Relaxed structures: Se

In pure Se, one Se atom in 64 was replaced by S or I. All runs used one cell of 64 atoms, in which the atoms and the lattice relaxed.

S substituting for Se in Se (Pm-3m), 1 in 64, relaxed in r2SCAN (VASP):
{"group": "Pm-3m", "cell": {"a": 11.245}, "sites": [["S", "1a", 0, 0, 0], ["Se", "1b", 0.5, 0.5, 0.5], ["Se", "3c", 0, 0.5, 0.5], ["Se", "3d", 0, 0, 0.5], ["Se", "6e", 0, 0, 0.2466], ["Se", "6f", 0.2492, 0.5, 0.5], ["Se", "8g", 0.2488, 0.2488, 0.2488], ["Se", "12h", 0, 0.249, 0.5], ["Se", "12i", 0, 0.2481, 0.2481], ["Se", "12j", 0.249, 0.249, 0.5]]}

S substituting for Se in Se (Pm-3m), 1 in 64, relaxed in PBEsol (GPAW):
{"group": "Pm-3m", "cell": {"a": 11.126}, "sites": [["S", "1a", 0, 0, 0], ["Se", "1b", 0.5, 0.5, 0.5], ["Se", "3c", 0, 0.5, 0.5], ["Se", "3d", 0, 0, 0.5], ["Se", "6e", 0, 0, 0.2465], ["Se", "6f", 0.2498, 0.5, 0.5], ["Se", "8g", 0.2496, 0.2496, 0.2496], ["Se", "12h", 0, 0.2495, 0.5], ["Se", "12i", 0, 0.2488, 0.2488], ["Se", "12j", 0.2496, 0.2496, 0.5]]}

I substituting for Se in Se (Pm-3m), 1 in 64, relaxed in r2SCAN (VASP):
{"group": "Pm-3m", "cell": {"a": 11.313}, "sites": [["I", "1a", 0, 0, 0], ["Se", "1b", 0.5, 0.5, 0.5], ["Se", "3c", 0, 0.5, 0.5], ["Se", "3d", 0, 0, 0.5], ["Se", "6e", 0, 0, 0.2691], ["Se", "6f", 0.255, 0.5, 0.5], ["Se", "8g", 0.2537, 0.2537, 0.2537], ["Se", "12h", 0, 0.2569, 0.5], ["Se", "12i", 0, 0.2566, 0.2566], ["Se", "12j", 0.2541, 0.2541, 0.5]]}

I substituting for Se in Se (Pm-3m), 1 in 64, relaxed in PBEsol (GPAW):
{"group": "Pm-3m", "cell": {"a": 11.182}, "sites": [["I", "1a", 0, 0, 0], ["Se", "1b", 0.5, 0.5, 0.5], ["Se", "3c", 0, 0.5, 0.5], ["Se", "3d", 0, 0, 0.5], ["Se", "6e", 0, 0, 0.266], ["Se", "6f", 0.2521, 0.5, 0.5], ["Se", "8g", 0.2512, 0.2512, 0.2512], ["Se", "12h", 0, 0.2538, 0.5], ["Se", "12i", 0, 0.2537, 0.2537], ["Se", "12j", 0.2516, 0.2516, 0.5]]}
